Crystal record: Ca2Pd3AgGa4 (P-4m2)

The starting structure is a calculated one from the Alexandria database (agm004529848).

Method
Structure relaxed by r2SCAN in the program VASP. Relaxed separately: PBEsol (VASP) and the machine-learned potential PET-OMAD-S.

Computing times, on virtual CPUs of a shared Intel Xeon server
Method | k-points | One run
r2SCAN (VASP) | 7×7×3 | not given
r2SCAN (GPAW) | 7×7×3 | 5.9 min on 8 CPUs
PBEsol (VASP) | 7×7×3 | not given
mBEEF (VASP) | 7×7×3 | not given
LAK (VASP) | 7×7×3 | not given
PET-OMAD-S | n/a | under 1 s on 1 CPU
One run is the wall time to compute the 10-atom cell from scratch, at fixed geometry with those k-points, plus any analysis of its bands, orbitals and charges, which differs between methods.

The density of states is a broadened average over interpolated bands, and can be 20% or more from the value at the Fermi level itself.

Structure
The crystal is tetragonal (P-4m2). Its primitive cell in extended XYZ format, in Å:
10
Lattice="-4.1903 0 0 0 -4.1903 0 0 0 10.9084" pbc="T T T"
Ca 0 -2.095 2.796
Ca -2.095 0 8.112
Ga -2.095 -2.095 5.454
Ga 0 0 5.454
Ga 0 -2.095 9.411
Ga -2.095 0 1.497
Pd 0 0 0
Pd 0 -2.095 6.915
Pd -2.095 0 3.993
Ag -2.095 -2.095 0

Stability
At 0 K, PET-OMAD-S finds no imaginary vibration in a supercell of 40 atoms.

Properties
Method | Formation energy (eV/atom) | Volume per atom (Å³) | Bulk modulus (GPa) | Density of states at E_F (states/eV per atom)
r2SCAN | −0.643 | 19.15 | n/a | 0.50
PBEsol | −0.621 | 18.70 | n/a | 0.50
PET-OMAD-S | −0.627 | 18.77 | 86 | n/a

It has no band gap in r2SCAN.